Relaxed structures: Pt3Cu2

Hydrostatic pressure was applied to Pt3Cu2. The atoms and the lattice relaxed at each pressure.

Pt3Cu2 (R-3m), relaxed in optB86b-vdW (VASP):
{"group": "R-3m", "cell": {"a": 2.725, "c": 32.853}, "sites": [["Cu", "6c", 0, 0, 0.3985], ["Pt", "3a", 0, 0, 0], ["Pt", "6c", 0, 0, 0.2035]]}

Pt3Cu2 (R-3m), relaxed in r2SCAN+D3(BJ) (our DFT code):
{"group": "R-3m", "cell": {"a": 2.703, "c": 32.566}, "sites": [["Cu", "6c", 0, 0, 0.3984], ["Pt", "3a", 0, 0, 0], ["Pt", "6c", 0, 0, 0.2039]]}

Pt3Cu2 (R-3m), relaxed in mBEEF (VASP):
{"group": "R-3m", "cell": {"a": 2.672, "c": 32.69}, "sites": [["Cu", "6c", 0, 0, 0.3988], ["Pt", "3a", 0, 0, 0], ["Pt", "6c", 0, 0, 0.2034]]}

Pt3Cu2 (R-3m), relaxed in HSEsol (our DFT code):
{"group": "R-3m", "cell": {"a": 2.685, "c": 32.761}, "sites": [["Cu", "6c", 0, 0, 0.3986], ["Pt", "3a", 0, 0, 0], ["Pt", "6c", 0, 0, 0.2035]]}

Pt3Cu2 (R-3m), relaxed in AM05 (SIESTA):
{"group": "R-3m", "cell": {"a": 2.691, "c": 32.499}, "sites": [["Cu", "6c", 0, 0, 0.3986], ["Pt", "3a", 0, 0, 0], ["Pt", "6c", 0, 0, 0.2032]]}

Pt3Cu2 (R-3m), at 4 GPa, relaxed in r2SCAN (our DFT code):
{"group": "R-3m", "cell": {"a": 2.703, "c": 32.552}, "sites": [["Cu", "6c", 0, 0, 0.3984], ["Pt", "3a", 0, 0, 0], ["Pt", "6c", 0, 0, 0.2039]]}

Pt3Cu2 (R-3m), at 4 GPa, relaxed in PBEsol (our DFT code):
{"group": "R-3m", "cell": {"a": 2.69, "c": 32.362}, "sites": [["Cu", "6c", 0, 0, 0.3985], ["Pt", "3a", 0, 0, 0], ["Pt", "6c", 0, 0, 0.2035]]}

Pt3Cu2 (R-3m), at 4 GPa, relaxed in HSE06 (our DFT code):
{"group": "R-3m", "cell": {"a": 2.693, "c": 32.898}, "sites": [["Cu", "6c", 0, 0, 0.3986], ["Pt", "3a", 0, 0, 0], ["Pt", "6c", 0, 0, 0.2034]]}

Pt3Cu2 (R-3m), at 8 GPa, relaxed in r2SCAN (our DFT code):
{"group": "R-3m", "cell": {"a": 2.691, "c": 32.342}, "sites": [["Cu", "6c", 0, 0, 0.3984], ["Pt", "3a", 0, 0, 0], ["Pt", "6c", 0, 0, 0.2038]]}

Pt3Cu2 (R-3m), at 8 GPa, relaxed in PBEsol (our DFT code):
{"group": "R-3m", "cell": {"a": 2.678, "c": 32.167}, "sites": [["Cu", "6c", 0, 0, 0.3985], ["Pt", "3a", 0, 0, 0], ["Pt", "6c", 0, 0, 0.2035]]}

Pt3Cu2 (R-3m), at 8 GPa, relaxed in HSE06 (our DFT code):
{"group": "R-3m", "cell": {"a": 2.681, "c": 32.661}, "sites": [["Cu", "6c", 0, 0, 0.3986], ["Pt", "3a", 0, 0, 0], ["Pt", "6c", 0, 0, 0.2034]]}

Pt3Cu2 (R-3m), at 12 GPa, relaxed in r2SCAN (our DFT code):
{"group": "R-3m", "cell": {"a": 2.68, "c": 32.151}, "sites": [["Cu", "6c", 0, 0, 0.3983], ["Pt", "3a", 0, 0, 0], ["Pt", "6c", 0, 0, 0.2038]]}

Pt3Cu2 (R-3m), at 12 GPa, relaxed in PBEsol (our DFT code):
{"group": "R-3m", "cell": {"a": 2.667, "c": 31.989}, "sites": [["Cu", "6c", 0, 0, 0.3985], ["Pt", "3a", 0, 0, 0], ["Pt", "6c", 0, 0, 0.2035]]}

Pt3Cu2 (R-3m), at 12 GPa, relaxed in HSE06 (our DFT code):
{"group": "R-3m", "cell": {"a": 2.669, "c": 32.448}, "sites": [["Cu", "6c", 0, 0, 0.3986], ["Pt", "3a", 0, 0, 0], ["Pt", "6c", 0, 0, 0.2034]]}

Pt3Cu2 (R-3m), at 16 GPa, relaxed in r2SCAN (our DFT code):
{"group": "R-3m", "cell": {"a": 2.669, "c": 31.976}, "sites": [["Cu", "6c", 0, 0, 0.3983], ["Pt", "3a", 0, 0, 0], ["Pt", "6c", 0, 0, 0.2038]]}

Pt3Cu2 (R-3m), at 16 GPa, relaxed in PBEsol (our DFT code):
{"group": "R-3m", "cell": {"a": 2.657, "c": 31.825}, "sites": [["Cu", "6c", 0, 0, 0.3984], ["Pt", "3a", 0, 0, 0], ["Pt", "6c", 0, 0, 0.2035]]}

Pt3Cu2 (R-3m), at 16 GPa, relaxed in optB86b-vdW (VASP):
{"group": "R-3m", "cell": {"a": 2.676, "c": 32.042}, "sites": [["Cu", "6c", 0, 0, 0.3984], ["Pt", "3a", 0, 0, 0], ["Pt", "6c", 0, 0, 0.2036]]}

Pt3Cu2 (R-3m), at 16 GPa, relaxed in r2SCAN+D3(BJ) (our DFT code):
{"group": "R-3m", "cell": {"a": 2.658, "c": 31.808}, "sites": [["Cu", "6c", 0, 0, 0.3983], ["Pt", "3a", 0, 0, 0], ["Pt", "6c", 0, 0, 0.2038]]}

Pt3Cu2 (R-3m), at 16 GPa, relaxed in mBEEF (VASP):
{"group": "R-3m", "cell": {"a": 2.631, "c": 31.869}, "sites": [["Cu", "6c", 0, 0, 0.3987], ["Pt", "3a", 0, 0, 0], ["Pt", "6c", 0, 0, 0.2034]]}

Pt3Cu2 (R-3m), at 16 GPa, relaxed in HSE06 (our DFT code):
{"group": "R-3m", "cell": {"a": 2.659, "c": 32.254}, "sites": [["Cu", "6c", 0, 0, 0.3985], ["Pt", "3a", 0, 0, 0], ["Pt", "6c", 0, 0, 0.2035]]}

Pt3Cu2 (R-3m), at 16 GPa, relaxed in HSEsol (our DFT code):
{"group": "R-3m", "cell": {"a": 2.641, "c": 31.949}, "sites": [["Cu", "6c", 0, 0, 0.3985], ["Pt", "3a", 0, 0, 0], ["Pt", "6c", 0, 0, 0.2035]]}

Pt3Cu2 (R-3m), at 16 GPa, relaxed in AM05 (SIESTA):
{"group": "R-3m", "cell": {"a": 2.649, "c": 31.755}, "sites": [["Cu", "6c", 0, 0, 0.3985], ["Pt", "3a", 0, 0, 0], ["Pt", "6c", 0, 0, 0.2033]]}
